Relaxed structures: Lu

In pure Lu, every Lu atom was replaced by Ti, La or Er. Each began in the structure of Lu, and the atoms and the lattice relaxed within its symmetry.

Lu (P63/mmc), relaxed in WC (SIESTA):
{"group": "P6_3/mmc", "cell": {"a": 3.439, "c": 5.334}, "sites": [["Lu", "2c", "1/3", "2/3", 0.25]]}

La (P63/mmc), relaxed in r2SCAN (GPAW):
{"group": "P6_3/mmc", "cell": {"a": 3.827, "c": 6.038}, "sites": [["La", "2c", "1/3", "2/3", 0.25]]}

Er (P63/mmc), spin-polarized, relaxed in PBEsol (VASP):
{"group": "P6_3/mmc", "cell": {"a": 3.483, "c": 5.679}, "sites": [["Er", "2c", "1/3", "2/3", 0.25]]}
